Pb4ZrO6 (R-3c)

Pb4ZrO6 was derived from Ba4HfO6 (R-3c) by replacing Hf by Zr, then replacing Ba by Pb.

We optimised the atoms and lattice with plane-wave PBEsol in Quantum ESPRESSO, keeping the symmetry. We then ran the hybrid HSEsol (VASP) and r2SCAN (VASP) on the result. For comparison we relaxed it with the machine-learned potential SevenNet-l3i5.

Computing times, on virtual CPUs of a shared server
Method | k-points | One run
PBEsol (Quantum ESPRESSO) | 3×3×3 | 2.8 min on 4 CPUs
r2SCAN (VASP) | 3×3×3 | not given
HSEsol (VASP) | 2×2×2 | not given
SevenNet-l3i5 | n/a | 1 s on 1 CPU
One run is the wall time to compute the 22-atom cell from scratch, at fixed geometry with those k-points, plus any analysis of its bands, orbitals and charges, which differs between methods.

A machine-learned potential finds that this structure, once disturbed, distorts and gains at least 44 meV per atom. Spin-orbit coupling is left out of the properties listed below, though the crystal holds Pb. In PBEsol, the valence edge lies off the points of symmetry and was only roughly located, which at times puts the hole mass 10% or more off.

Band gap (eV): PBEsol gives 1.49, HSEsol gives 2.27, r2SCAN gives 1.79
Formation energy (eV/atom): PBEsol gives −1.596, SevenNet-l3i5 gives −1.538
Volume per atom (Å³): PBEsol gives 16.23, SevenNet-l3i5 gives 17.09
Harmonic-mean electron mass (m_e): r2SCAN gives 0.567
Harmonic-mean hole mass (m_e): PBEsol gives 0.85, r2SCAN gives 0.85

In PBEsol the gap is indirect; the valence edge is mainly O p.

At 0 K, SevenNet-l3i5 finds it unstable, with imaginary vibration at the zone centre (down to 130i cm⁻¹).

{"space_group": "R-3c (No. 167, hexagonal axes)", "abc_angstrom": [10.087, 10.087, 12.155], "angles": [90, 90, 120], "sites": [["O", "36f", 0.1864, 0.1514, 0.101], ["Pb", "18e", 0, 0.6621, 0.25], ["Pb", "6a", 0, 0, 0.25], ["Zr", "6b", 0, 0, 0]]}

Zr has 6 O at 2.12 Å; Pb has 6 O at 2.50 to 2.79 Å.